Relaxed structures: TiO2

In TiO2, one O atom in 16 (site 3 of 5) was replaced by N, F or Cl. All runs used one cell of 24 atoms, in which the atoms and the lattice relaxed.

TiO2 (C2), relaxed in PBEsol (Quantum ESPRESSO):
{"group": "C2", "cell": {"a": 8.643, "b": 13.571, "c": 5.527, "beta": 114.01}, "sites": [["O", "2a", 0, 0.2966, 0], ["O", "2b", 0, 0.3654, 0.5], ["O", "4c", 0.0677, 0.0204, 0.2934], ["O", "4c", 0.1626, 0.1794, 0.7174], ["O", "4c", 0.1762, 0.868, 0.0194], ["Ti", "2a", 0, 0.9441, 0], ["Ti", "2b", 0, 0.0969, 0.5], ["Ti", "4c", 0.1262, 0.3035, 0.8076]]}

N substituting for O (site 3 of 5) in TiO2 (C2), 1 in 16, spin-polarized, relaxed in PBEsol (Quantum ESPRESSO):
24
Lattice="3.4826 -3.9586 -6.8517 -3.8351 3.9565 -6.8575 3.7707 7.9172 -0.019" pbc="T T T"
Ti 2.525 7.37 -11.964
N 1.147 6.079 -11.873
O 3.869 6.693 -10.966
Ti -1.587 2.572 -10.361
O 2.47 3.156 -9.579
O 0.339 5.187 -9.249
O -0.301 2.361 -9.094
Ti 0.964 3.572 -8.665
O 1.217 3.59 -6.876
O 6.783 3.611 -6.859
Ti 0.752 3.413 -5.139
O -0.62 2.236 -5.014
O 2.822 -0.057 -4.589
O 1.157 7.875 -4.604
O 0.264 5.013 -4.454
O 5.784 5 -4.439
O 2.174 2.803 -4.201
Ti 1.783 9.488 -4.056
Ti 3.477 1.556 -4.034
Ti 0.507 6.552 -3.532
O 0.737 -0.821 -2.672
O 2.411 9.156 -2.389
O 1.736 6.328 -2.227
Ti 3.012 7.54 -1.788

F substituting for O (site 3 of 5) in TiO2 (C2), 1 in 16, spin-polarized, relaxed in PBEsol (Quantum ESPRESSO):
24
Lattice="3.5308 -3.9713 -6.8738 -3.8344 3.9224 -6.8246 3.8198 7.9183 -0.0063" pbc="T T T"
Ti 2.629 7.316 -11.922
O 2.032 8.842 -11.227
O 3.991 6.686 -10.95
Ti -1.572 2.487 -10.291
O 2.546 3.138 -9.561
O 0.405 5.141 -9.342
O -0.234 2.316 -9.087
Ti 1.02 3.554 -8.665
O 1.242 3.635 -6.867
O 6.895 3.593 -6.815
F 4.991 2.141 -5.133
Ti 0.766 3.425 -5.136
O -0.612 2.249 -5.03
O 2.761 -0.084 -4.598
O 1.197 7.885 -4.55
O 0.312 5.015 -4.4
O 2.202 2.771 -4.221
Ti 3.458 1.496 -4.119
Ti 1.869 9.488 -4.025
Ti 0.547 6.554 -3.474
O 4.572 7.014 -2.628
O 2.535 9.155 -2.371
O 1.775 6.343 -2.152
Ti 3.082 7.529 -1.75

Cl substituting for O (site 3 of 5) in TiO2 (C2), 1 in 16, spin-polarized, relaxed in PBEsol (Quantum ESPRESSO):
24
Lattice="3.4673 -3.7659 -6.841 -4 3.9168 -7.0304 3.6277 7.4802 -0.0602" pbc="T T T"
Cl 1.267 4.984 -12.786
Ti 2.266 7.044 -12.137
O 3.8 6.558 -11.322
O 1.453 8.336 -11.152
Ti -1.94 2.481 -10.321
O 2.144 3.05 -9.675
O 0.174 5.199 -9.62
O 2.108 -2.285 -9.309
O -0.631 2.418 -9.063
Ti 0.675 3.634 -8.803
O 0.974 3.829 -7.031
O 6.486 3.766 -6.78
Ti 0.757 3.302 -5.316
O -0.52 2.029 -5.221
O 2.345 2.698 -4.661
O 0.966 7.501 -4.613
O 2.638 -0.206 -4.499
Ti 3.491 1.374 -4.258
O 0.191 4.674 -4.293
Ti 1.677 9.122 -4.235
Ti 0.282 6.273 -3.46
O 4.189 6.709 -2.563
O 1.402 6.211 -2.045
Ti 2.747 7.387 -1.729
